Relaxed structures: MgSiS3

In MgSiS3, a fraction x of the Mg atoms was replaced by Cd. Every composition used one cell of 10 atoms with 2 of these sites, and the atoms and the lattice relaxed.

MgSiS3 (R-3), relaxed in r2SCAN (our DFT code):
{"group": "R-3", "cell": {"a": 6.018, "c": 17.056}, "sites": [["Mg", "6c", 0, 0, 0.1429], ["S", "18f", 0.0139, 0.3774, 0.9235], ["Si", "6c", 0, 0, 0.3394]]}

MgSiS3 (R-3), relaxed in mBEEF (VASP):
{"group": "R-3", "cell": {"a": 5.994, "c": 17.017}, "sites": [["Mg", "6c", 0, 0, 0.1432], ["S", "18f", 0.0142, 0.3781, 0.9241], ["Si", "6c", 0, 0, 0.3391]]}

MgCdSi2S6 (R3), relaxed in PBEsol (our DFT code):
{"group": "R3", "cell": {"a": 6.039, "c": 17.212}, "sites": [["Cd", "3a", 0, 0, 0.1314], ["Mg", "3a", 0, 0, 0.8602], ["S", "9b", 0.0121, 0.3768, 0.9254], ["S", "9b", 0.06, 0.7138, 0.4112], ["Si", "3a", 0, 0, 0.3378], ["Si", "3a", 0, 0, 0.6612]]}

MgCdSi2S6 (R3), relaxed in mBEEF (VASP):
{"group": "R3", "cell": {"a": 6.052, "c": 17.381}, "sites": [["Cd", "3a", 0, 0, 0.1296], ["Mg", "3a", 0, 0, 0.8605], ["S", "9b", 0.0108, 0.3744, 0.9271], ["S", "9b", 0.0621, 0.7164, 0.4099], ["Si", "3a", 0, 0, 0.3369], ["Si", "3a", 0, 0, 0.662]]}

CdSiS3 (R-3), relaxed in r2SCAN (our DFT code):
{"group": "R-3", "cell": {"a": 6.117, "c": 17.621}, "sites": [["Cd", "6c", 0, 0, 0.1288], ["S", "18f", 0.0096, 0.39, 0.925], ["Si", "6c", 0, 0, 0.3367]]}

CdSiS3 (R-3), relaxed in PBEsol (our DFT code):
{"group": "R-3", "cell": {"a": 6.083, "c": 17.408}, "sites": [["Cd", "6c", 0, 0, 0.1278], ["S", "18f", 0.0105, 0.3913, 0.924], ["Si", "6c", 0, 0, 0.3371]]}

CdSiS3 (R-3), relaxed in mBEEF (VASP):
{"group": "R-3", "cell": {"a": 6.109, "c": 17.836}, "sites": [["Cd", "6c", 0, 0, 0.1228], ["S", "18f", 0.0083, 0.6162, 0.9265], ["Si", "6c", 0, 0, 0.3359]]}
